Relaxed structures: VSn4S3Se7

In VSn4S3Se7, one Sn atom in 12 (site 2 of 4) was replaced by In, Sb or Bi. All runs used one cell of 45 atoms, in which the atoms and the lattice relaxed.

VSn4S3Se7 (P3m1), spin-polarized, relaxed in rVV10:
{"group": "P3m1", "cell": {"a": 3.817, "c": 29.573}, "sites": [["S", "1b", "1/3", "2/3", 0.8628], ["S", "1c", "2/3", "1/3", 0.5517], ["S", "1c", "2/3", "1/3", 0.9562], ["Se", "1b", "1/3", "2/3", 0.0421], ["Se", "1b", "1/3", "2/3", 0.2448], ["Se", "1b", "1/3", "2/3", 0.4552], ["Se", "1b", "1/3", "2/3", 0.6571], ["Se", "1c", "2/3", "1/3", 0.1332], ["Se", "1c", "2/3", "1/3", 0.344], ["Se", "1c", "2/3", "1/3", 0.7574], ["Sn", "1a", 0, 0, 0.189], ["Sn", "1a", 0, 0, 0.3998], ["Sn", "1a", 0, 0, 0.6017], ["Sn", "1a", 0, 0, 0.813], ["V", "1a", 0, 0, 0.9921]]}

In substituting for Sn (site 2 of 4) in VSn4S3Se7 (P3m1), 1 in 12, spin-polarized, relaxed in rVV10:
{"group": "P31m", "cell": {"a": 6.599, "c": 29.642}, "sites": [["In", "1a", 0, 0, 0.6003], ["S", "3c", 0, 0.3343, 0.1376], ["S", "3c", 0, 0.6678, 0.4481], ["S", "3c", 0, 0.6713, 0.0441], ["Se", "3c", 0, 0.3319, 0.7547], ["Se", "3c", 0, 0.3342, 0.3428], ["Se", "3c", 0, 0.3346, 0.9579], ["Se", "3c", 0, 0.3375, 0.5446], ["Se", "3c", 0, 0.6626, 0.6569], ["Se", "3c", 0, 0.6654, 0.8663], ["Se", "3c", 0, 0.6673, 0.2428], ["Sn", "1a", 0, 0, 0.1873], ["Sn", "1a", 0, 0, 0.398], ["Sn", "1a", 0, 0, 0.8107], ["Sn", "2b", "1/3", "2/3", 0.1876], ["Sn", "2b", "1/3", "2/3", 0.3984], ["Sn", "2b", "1/3", "2/3", 0.6004], ["Sn", "2b", "1/3", "2/3", 0.8101], ["V", "1a", 0, 0, 0.0119], ["V", "2b", "1/3", "2/3", 0.0055]]}

Sb substituting for Sn (site 2 of 4) in VSn4S3Se7 (P3m1), 1 in 12, spin-polarized, relaxed in rVV10:
{"group": "P31m", "cell": {"a": 6.608, "c": 29.772}, "sites": [["S", "3c", 0, 0.3348, 0.8617], ["S", "3c", 0, 0.6662, 0.5525], ["S", "3c", 0, 0.6753, 0.9547], ["Sb", "1a", 0, 0, 0.4003], ["Se", "3c", 0, 0.3335, 0.6574], ["Se", "3c", 0, 0.3336, 0.2451], ["Se", "3c", 0, 0.336, 0.0409], ["Se", "3c", 0, 0.3381, 0.4563], ["Se", "3c", 0, 0.6618, 0.3439], ["Se", "3c", 0, 0.6664, 0.1341], ["Se", "3c", 0, 0.6676, 0.7571], ["Sn", "1a", 0, 0, 0.1895], ["Sn", "1a", 0, 0, 0.6023], ["Sn", "1a", 0, 0, 0.8125], ["Sn", "2b", "1/3", "2/3", 0.1895], ["Sn", "2b", "1/3", "2/3", 0.4001], ["Sn", "2b", "1/3", "2/3", 0.6024], ["Sn", "2b", "1/3", "2/3", 0.8121], ["V", "1a", 0, 0, 0.9856], ["V", "2b", "1/3", "2/3", 0.9953]]}

Bi substituting for Sn (site 2 of 4) in VSn4S3Se7 (P3m1), 1 in 12, spin-polarized, relaxed in rVV10:
{"group": "P31m", "cell": {"a": 6.632, "c": 29.619}, "sites": [["Bi", "1a", 0, 0, 0.3998], ["S", "3c", 0, 0.3343, 0.8626], ["S", "3c", 0, 0.6677, 0.5532], ["S", "3c", 0, 0.6711, 0.9561], ["Se", "3c", 0, 0.3321, 0.2439], ["Se", "3c", 0, 0.3343, 0.6583], ["Se", "3c", 0, 0.3348, 0.0414], ["Se", "3c", 0, 0.3516, 0.4568], ["Se", "3c", 0, 0.6493, 0.3419], ["Se", "3c", 0, 0.6655, 0.1325], ["Se", "3c", 0, 0.6673, 0.7577], ["Sn", "1a", 0, 0, 0.1879], ["Sn", "1a", 0, 0, 0.6033], ["Sn", "1a", 0, 0, 0.8131], ["Sn", "2b", "1/3", "2/3", 0.1885], ["Sn", "2b", "1/3", "2/3", 0.3994], ["Sn", "2b", "1/3", "2/3", 0.6029], ["Sn", "2b", "1/3", "2/3", 0.8128], ["V", "1a", 0, 0, 0.9878], ["V", "2b", "1/3", "2/3", 0.9938]]}
